Orthorhombic AlIn2Ga3Sb6 from first principles

This crystal was built from InGaSb2 (C222; itself made from InSb by substitution) by replacing 33.3% of the In by Al in an ordered pattern.

How was it computed?
We optimised the atoms and lattice with plane-wave PBEsol in VASP, keeping the symmetry. We then ran r2SCAN (VASP) on the result. For comparison we relaxed it with the machine-learned potential SevenNet-0.

Computing times, on virtual CPUs of a shared server
Method | k-points | One run
PBEsol (VASP) | 9×4×9 | 2.3 min on 6 CPUs
r2SCAN (VASP) | 9×4×9 | 3.1 min on 12 CPUs
SevenNet-0 | n/a | under 1 s on 1 CPU
One run is the wall time to compute the 12-atom cell from scratch, at fixed geometry with those k-points, plus any analysis of its bands, orbitals and charges, which differs between methods.

The density of states is a broadened average over interpolated bands, and can be 20% or more from the value at the Fermi level itself.

Where are the atoms?
The crystal is orthorhombic (C222). Its primitive cell in extended XYZ format, in Å:
12
Lattice="0 3.1473 0 0 0 -7.854 -11.7215 1.5736 0" pbc="T T T"
Ga -7.894 3.147 0
Ga -3.827 1.574 0
Ga 0 1.574 -3.927
Al 0 0 0
In -7.792 1.574 -3.927
In -3.929 3.147 -3.927
Sb -9.866 2.41 -5.96
Sb -5.861 0.787 -6.07
Sb -1.856 2.311 -5.96
Sb -9.866 3.884 -1.894
Sb -5.861 2.36 -1.784
Sb -1.856 0.837 -1.894

What does the calculation predict?
Property | Method and value
Formation energy (eV/atom) | PBEsol gives 0.013, SevenNet-0 gives 0.038
Volume per atom (Å³) | PBEsol gives 24.15, SevenNet-0 gives 25.74
Density of states within 0.4 eV of E_F (states/eV per atom) | PBEsol gives 0.40, r2SCAN gives 0.36

It has no band gap in PBEsol.

What is known of its stability?
At 0 K, SevenNet-0 finds it unstable, with imaginary vibration at the zone centre (down to 28i cm⁻¹). Its PBEsol energy of mixing from InGaSb2 and AlGaSb2 in the C222 structure is −6 meV/atom.